Relaxed structures: CrNb3S6

One point defect at a time was put into CrNb3S6: Cr vacancy; Nb vacancy (site 1 of 2); Cr-on-Nb antisite (site 2 of 2). The perfect cell has 40 atoms. Its lattice was held, and the atoms relaxed.

CrNb3S6 (P6322), spin-polarized, relaxed in PBEsol:
{"group": "P6_322", "cell": {"a": 5.711, "c": 11.887}, "sites": [["Cr", "2c", "1/3", "2/3", 0.25], ["Nb", "2a", 0, 0, 0], ["Nb", "4f", "1/3", "2/3", 0.5022], ["S", "12i", 0.0002, 0.3323, 0.1322]]}

A neutral Cr vacancy in CrNb3S6 (P6322), 40-atom cell, spin-polarized, relaxed in PBEsol:
{"group": "P312", "cell": {"a": 5.711, "c": 23.773}, "sites": [["Cr", "1b", 0, 0, 0.5], ["Cr", "2i", "2/3", "1/3", 0.2499], ["Nb", "2g", 0, 0, 0.1274], ["Nb", "2g", 0, 0, 0.3735], ["Nb", "2h", "1/3", "2/3", 0.1274], ["Nb", "2h", "1/3", "2/3", 0.3747], ["Nb", "2i", "2/3", "1/3", 0.1258], ["Nb", "2i", "2/3", "1/3", 0.3757], ["S", "6l", 0.001, 0.3347, 0.6913], ["S", "6l", 0.0013, 0.3339, 0.5591], ["S", "6l", 0.0027, 0.3333, 0.0614], ["S", "6l", 0.3339, 0.0007, 0.1929]]}

A neutral Nb vacancy (site 1 of 2) in CrNb3S6 (P6322), 40-atom cell, spin-polarized, relaxed in PBEsol:
{"group": "P321", "cell": {"a": 5.711, "c": 23.773}, "sites": [["Cr", "2d", "1/3", "2/3", 0.1205], ["Cr", "2d", "1/3", "2/3", 0.6261], ["Nb", "1b", 0, 0, 0.5], ["Nb", "2c", 0, 0, 0.2483], ["Nb", "2d", "1/3", "2/3", 0.0011], ["Nb", "2d", "1/3", "2/3", 0.2489], ["Nb", "2d", "1/3", "2/3", 0.4989], ["Nb", "2d", "1/3", "2/3", 0.7531], ["S", "6g", 0.0008, 0.6686, 0.1819], ["S", "6g", 0.0009, 0.6672, 0.6857], ["S", "6g", 0.0009, 0.333, 0.5663], ["S", "6g", 0.0079, 0.337, 0.0646]]}

A neutral Cr-on-Nb antisite (site 2 of 2) in CrNb3S6 (P6322), 40-atom cell, spin-polarized, relaxed in PBEsol:
40
Lattice="5.7107 0 0 -2.8553 4.9456 0 0 0 23.7733" pbc="T T T"
Nb 0 0 0.01
Nb 2.855 1.649 0.04
S 1.892 0.001 1.585
S 4.764 1.638 1.585
S 1.91 3.307 1.585
Cr 0 3.297 2.999
S 3.774 0.059 4.393
S 1.019 1.648 4.393
S 3.773 3.239 4.393
Nb 0 0 5.91
Cr 2.855 1.649 5.87
Nb 0 3.297 5.93
S 3.768 0.088 7.409
S 1.048 1.639 7.409
S 3.75 3.219 7.409
Cr 2.855 1.649 8.942
S -0.938 1.642 10.32
S 1.902 3.312 10.32
S -0.964 4.937 10.32
Nb 0 0 11.899
Nb 2.855 1.649 11.918
Nb 0 3.297 11.872
S 1.899 0.002 13.469
S 4.76 1.644 13.469
S 1.907 3.3 13.469
Cr 0 3.297 14.865
S 0.947 1.644 16.27
S -1.905 3.303 16.27
S 0.958 4.944 16.27
Nb 0 0 17.842
Nb 2.855 1.649 17.816
Nb 0 3.297 17.868
S 3.813 0.002 19.414
S 0.95 1.642 19.414
S 3.803 3.301 19.414
Cr 2.855 1.649 20.817
S 1.899 0 22.214
S -0.95 1.644 22.214
S 1.906 3.301 22.214
Nb 0 3.297 23.763
